Relaxed structures: BiSb2GaTe6

Sheets with different numbers of (001) layers were taken from layered BiSb2GaTe6, stacked as in the bulk. Indices refer to the conventional cell of the ordered crystal (P1). Each sheet stands free in vacuum, and its atoms and in-plane lattice relaxed.

A sheet of BiSb2GaTe6 (P1), 1 layer, relaxed in rVV10:
10
Lattice="4.3269 -0.0664 0 -0.1365 7.4779 0 0 0 20.7371" pbc="T T F"
Te 4.234 2.292 6.411
Te 1.791 5.964 6.69
Sb 2.053 1.107 8.03
Sb 4.132 4.844 8.578
Te 4.172 7.363 10.221
Te 1.663 3.476 10.617
Bi 2.087 6.239 12.293
Ga 0.417 2.864 13.013
Te 2.566 1.427 13.968
Te -0.069 5.187 14.29

A sheet of BiSb2GaTe6 (P1), 2 layers, relaxed in rVV10:
20
Lattice="4.3487 -0.0655 0 -0.1349 7.5133 0 0 0 31.0286" pbc="T T F"
Te 4.068 2.262 6.375
Te 1.631 5.961 6.609
Sb 1.88 1.06 7.982
Sb 3.984 4.821 8.479
Te 4.007 7.348 10.153
Te 1.514 3.463 10.501
Bi 1.914 6.217 12.201
Ga 0.181 2.812 12.866
Te 2.33 1.391 13.861
Te 4.097 5.069 14.186
Te 0.158 0.333 16.802
Te 2.068 3.928 17.068
Sb 2.181 6.563 18.409
Sb 0.074 2.892 18.979
Te 0.103 5.412 20.607
Te 1.923 1.443 21
Bi 2.355 4.213 22.677
Ga 0.669 0.821 23.384
Te 2.696 6.896 24.335
Te 0.186 3.149 24.661
